Relaxed structures: V6HgGe

One point defect at a time was put into V6HgGe: Hg-on-Ge antisite; Ge-on-Hg antisite. The perfect cell has 32 atoms. Its lattice was held, and the atoms relaxed.

V6HgGe (Pm-3), spin-polarized, relaxed in PBEsol (Quantum ESPRESSO):
{"group": "Pm-3", "cell": {"a": 4.793}, "sites": [["Ge", "1b", 0.5, 0.5, 0.5], ["Hg", "1a", 0, 0, 0], ["V", "6g", 0, 0.2626, 0.5]]}

A neutral Hg-on-Ge antisite in V6HgGe (Pm-3), 32-atom cell, spin-polarized, relaxed in PBEsol (Quantum ESPRESSO):
{"group": "Im-3", "cell": {"a": 9.586}, "sites": [["Ge", "6b", 0, 0, 0.5], ["Hg", "2a", 0, 0, 0], ["Hg", "8c", 0.25, 0.25, 0.25], ["V", "24g", 0, 0.246, 0.3783], ["V", "24g", 0, 0.2631, 0.1205]]}

A neutral Ge-on-Hg antisite in V6HgGe (Pm-3), 32-atom cell, spin-polarized, relaxed in PBEsol (Quantum ESPRESSO):
{"group": "Im-3", "cell": {"a": 9.586}, "sites": [["Ge", "2a", 0, 0, 0], ["Ge", "8c", 0.25, 0.25, 0.25], ["Hg", "6b", 0, 0, 0.5], ["V", "24g", 0, 0.1305, 0.2418], ["V", "24g", 0, 0.3712, 0.2505]]}
